Tetragonal Pr2Fe3CoSi4 from first principles

The starting structure is that of La2Pd3IrGe4 (P4mm), with La replaced by Pr, Pd replaced by Fe, Ge replaced by Si, and Ir replaced by Co.

Method
VASP relaxed the atoms and the lattice in PBE, with PBE PAW potentials (Si, Fe_pv, Co, Pr_3), a 520 eV cutoff, Gaussian smearing of 0.1 eV and 7×7×3 k-points along the computed cell's own vectors. The spins are collinear and spin–orbit coupling is left out, so no moment has an orbital part. An atom's moment is the part within a sphere round it, so the atoms' moments needn't add up to the cell's. In a test, such moments on V to Ni lay typically 0.2 to 0.4 μB from measured ordered moments. In a test, a search of spin orders like the one below ended with antiparallel spins for three in four known antiferromagnets, and with parallel ones for seven in eight ferromagnets.

Computing times, on virtual CPUs of a shared Intel Xeon server
Method | k-points | Work | Runs | Total CPU time
PBE (VASP) | 7×7×3 | 1 cell of 10 atoms, relaxed | 6 | 4.4 h
A total includes any relaxation, mostly from another method's geometry, and further runs for band edges, spin states, other properties or references, whose cells and meshes can differ.

The 4f electrons of Pr are frozen in the core, as in Pr³⁺, so no computed moment includes theirs. By Hund's rules the free ion has 3.2 μB, from spin and orbit together, and a crystal's field can lower that. The PBE formation energy is against the pure elements, each relaxed by the same method, and has no fitted corrections. In a test on known compounds, such values lay typically 0.05 eV per atom from measured enthalpies, and over 0.18 in one case of ten. It doesn't show whether the crystal is stable against other compounds.

Structure
The crystal is tetragonal (P4mm). Its 10-atom cell in JSON:
{"lattice_angstrom": [[4.0688, 0.0, 0.0], [0.0, 4.0688, 0.0], [0.0, 0.0, 9.5484]], "species": ["Si", "Si", "Si", "Si", "Fe", "Fe", "Fe", "Co", "Pr", "Pr"], "fractional": [[0.5, 0.5, 0.8831], [0.0, 0.0, 0.114], [0.5, 0.0, 0.5022], [0.0, 0.5, 0.5022], [0.0, 0.0, 0.3761], [0.5, 0.0, 0.999], [0.0, 0.5, 0.999], [0.5, 0.5, 0.6244], [0.5, 0.5, 0.2464], [0.0, 0.0, 0.7537]]}

Spin moments in μB, without the 4f electrons of Pr, in the same order of atoms:
PBE: 0.00 −0.01 −0.01 −0.01 1.29 0.06 0.06 −0.01 0.03 0.01

Results
Property | Method and value
Net spin moment of the 10-atom cell, without the 4f electrons of Pr | PBE gives 1.57 μB
Formation energy | PBE gives −0.525 eV/atom
Volume | PBE gives 15.81 Å³ per atom

In PBE the state given has parallel spins, and no gap or one of under 0.1 eV. Its spins started with sizes of 3 μB on Fe and 2.5 μB on Co. The crystal was first relaxed from a start with parallel spins, and two other patterns of signs were then tried at that geometry. The first state is the one given. The nearest other had antiparallel spins that cancel, and lay 4 meV per atom of Fe above it. So small a difference leaves the true order open. The relaxation kept the symmetry of the atoms and their starting spins. Any distortions of under 0.02 Å were then averaged out.